Relaxed structures: Nb2WMoSe8

In Nb2WMoSe8, one Nb atom in 6 was replaced by Ta or Bi. All runs used one cell of 36 atoms, in which the atoms and the lattice relaxed.

Nb2WMoSe8 (P-6m2), relaxed in HSE06+D3(BJ):
{"group": "P-6m2", "cell": {"a": 3.307, "c": 24.87}, "sites": [["Mo", "1a", 0, 0, 0], ["Nb", "2h", "1/3", "2/3", 0.2497], ["Se", "2g", 0, 0, 0.1817], ["Se", "2g", 0, 0, 0.3177], ["Se", "2h", "1/3", "2/3", 0.0655], ["Se", "2h", "1/3", "2/3", 0.434], ["W", "1b", 0, 0, 0.5]]}

Ta substituting for Nb in Nb2WMoSe8 (P-6m2), 1 in 6, relaxed in r2SCAN+D3(BJ):
{"group": "P31m", "cell": {"a": 5.847, "c": 25.858}, "sites": [["Mo", "3c", 0, 0.3333, 0.9998], ["Nb", "1a", 0, 0, 0.7505], ["Nb", "2b", "1/3", "2/3", 0.2495], ["Nb", "2b", "1/3", "2/3", 0.7505], ["Se", "1a", 0, 0, 0.0628], ["Se", "1a", 0, 0, 0.4369], ["Se", "1a", 0, 0, 0.5634], ["Se", "1a", 0, 0, 0.9368], ["Se", "2b", "1/3", "2/3", 0.0628], ["Se", "2b", "1/3", "2/3", 0.4369], ["Se", "2b", "1/3", "2/3", 0.5634], ["Se", "2b", "1/3", "2/3", 0.9368], ["Se", "3c", 0, 0.3321, 0.1843], ["Se", "3c", 0, 0.3322, 0.3149], ["Se", "3c", 0, 0.3333, 0.8158], ["Se", "3c", 0, 0.3333, 0.6851], ["Ta", "1a", 0, 0, 0.2496], ["W", "3c", 0, 0.3333, 0.5002]]}

Ta substituting for Nb in Nb2WMoSe8 (P-6m2), 1 in 6, relaxed in rVV10:
{"group": "P31m", "cell": {"a": 5.937, "c": 26.112}, "sites": [["Mo", "3c", 0, 0.6667, 0.9999], ["Nb", "1a", 0, 0, 0.7504], ["Nb", "2b", "1/3", "2/3", 0.2497], ["Nb", "2b", "1/3", "2/3", 0.7504], ["Se", "1a", 0, 0, 0.0635], ["Se", "1a", 0, 0, 0.4362], ["Se", "1a", 0, 0, 0.564], ["Se", "1a", 0, 0, 0.9363], ["Se", "2b", "1/3", "2/3", 0.0635], ["Se", "2b", "1/3", "2/3", 0.4362], ["Se", "2b", "1/3", "2/3", 0.564], ["Se", "2b", "1/3", "2/3", 0.9363], ["Se", "3c", 0, "2/3", 0.6844], ["Se", "3c", 0, "2/3", 0.8162], ["Se", "3c", 0, 0.6676, 0.3155], ["Se", "3c", 0, 0.6677, 0.1838], ["Ta", "1a", 0, 0, 0.2497], ["W", "3c", 0, 0.6667, 0.5001]]}

Ta substituting for Nb in Nb2WMoSe8 (P-6m2), 1 in 6, relaxed in HSE06+D3(BJ):
{"group": "P31m", "cell": {"a": 5.728, "c": 24.892}, "sites": [["Mo", "3c", 0, "2/3", 0.0002], ["Nb", "1a", 0, 0, 0.2496], ["Nb", "2b", "1/3", "2/3", 0.2496], ["Nb", "2b", "1/3", "2/3", 0.7504], ["Se", "1a", 0, 0, 0.0656], ["Se", "1a", 0, 0, 0.4339], ["Se", "1a", 0, 0, 0.5658], ["Se", "1a", 0, 0, 0.9348], ["Se", "2b", "1/3", "2/3", 0.0656], ["Se", "2b", "1/3", "2/3", 0.4339], ["Se", "2b", "1/3", "2/3", 0.5658], ["Se", "2b", "1/3", "2/3", 0.9347], ["Se", "3c", 0, 0.6667, 0.3175], ["Se", "3c", 0, 0.6667, 0.1817], ["Se", "3c", 0, 0.6669, 0.6824], ["Se", "3c", 0, 0.6669, 0.8183], ["Ta", "1a", 0, 0, 0.7504], ["W", "3c", 0, 0.6667, 0.4999]]}

Bi substituting for Nb in Nb2WMoSe8 (P-6m2), 1 in 6, relaxed in r2SCAN+D3(BJ):
{"group": "P31m", "cell": {"a": 5.92, "c": 25.915}, "sites": [["Bi", "1a", 0, 0, 0.2497], ["Mo", "3c", 0, 0.6669, 0.9985], ["Nb", "1a", 0, 0, 0.7504], ["Nb", "2b", "1/3", "2/3", 0.2494], ["Nb", "2b", "1/3", "2/3", 0.7504], ["Se", "1a", 0, 0, 0.0611], ["Se", "1a", 0, 0, 0.4388], ["Se", "1a", 0, 0, 0.5642], ["Se", "1a", 0, 0, 0.9361], ["Se", "2b", "1/3", "2/3", 0.0607], ["Se", "2b", "1/3", "2/3", 0.4392], ["Se", "2b", "1/3", "2/3", 0.5642], ["Se", "2b", "1/3", "2/3", 0.9361], ["Se", "3c", 0, 0.6256, 0.1812], ["Se", "3c", 0, 0.6257, 0.3178], ["Se", "3c", 0, 0.6667, 0.8151], ["Se", "3c", 0, "2/3", 0.6857], ["W", "3c", 0, 0.6668, 0.5016]]}

Bi substituting for Nb in Nb2WMoSe8 (P-6m2), 1 in 6, relaxed in rVV10:
{"group": "P31m", "cell": {"a": 6.015, "c": 26.12}, "sites": [["Bi", "1a", 0, 0, 0.2498], ["Mo", "3c", 0, 0.6669, 0.9983], ["Nb", "1a", 0, 0, 0.7504], ["Nb", "2b", "1/3", "2/3", 0.2494], ["Nb", "2b", "1/3", "2/3", 0.7504], ["Se", "1a", 0, 0, 0.0617], ["Se", "1a", 0, 0, 0.4382], ["Se", "1a", 0, 0, 0.5651], ["Se", "1a", 0, 0, 0.9353], ["Se", "2b", "1/3", "2/3", 0.0612], ["Se", "2b", "1/3", "2/3", 0.4386], ["Se", "2b", "1/3", "2/3", 0.5651], ["Se", "2b", "1/3", "2/3", 0.9352], ["Se", "3c", 0, 0.6235, 0.3186], ["Se", "3c", 0, 0.6243, 0.1803], ["Se", "3c", 0, 0.6667, 0.8157], ["Se", "3c", 0, 0.6667, 0.6851], ["W", "3c", 0, 0.6669, 0.5018]]}

Bi substituting for Nb in Nb2WMoSe8 (P-6m2), 1 in 6, relaxed in HSE06+D3(BJ):
{"group": "P31m", "cell": {"a": 5.794, "c": 24.93}, "sites": [["Bi", "1a", 0, 0, 0.7503], ["Mo", "3c", 0, 0.3329, 0.0013], ["Nb", "1a", 0, 0, 0.2496], ["Nb", "2b", "1/3", "2/3", 0.2496], ["Nb", "2b", "1/3", "2/3", 0.7505], ["Se", "1a", 0, 0, 0.0662], ["Se", "1a", 0, 0, 0.4332], ["Se", "1a", 0, 0, 0.5643], ["Se", "1a", 0, 0, 0.9361], ["Se", "2b", "1/3", "2/3", 0.0662], ["Se", "2b", "1/3", "2/3", 0.4332], ["Se", "2b", "1/3", "2/3", 0.5637], ["Se", "2b", "1/3", "2/3", 0.9367], ["Se", "3c", 0, 0.3333, 0.1823], ["Se", "3c", 0, "1/3", 0.3169], ["Se", "3c", 0, 0.3738, 0.8216], ["Se", "3c", 0, 0.3743, 0.6793], ["W", "3c", 0, 0.3329, 0.4986]]}
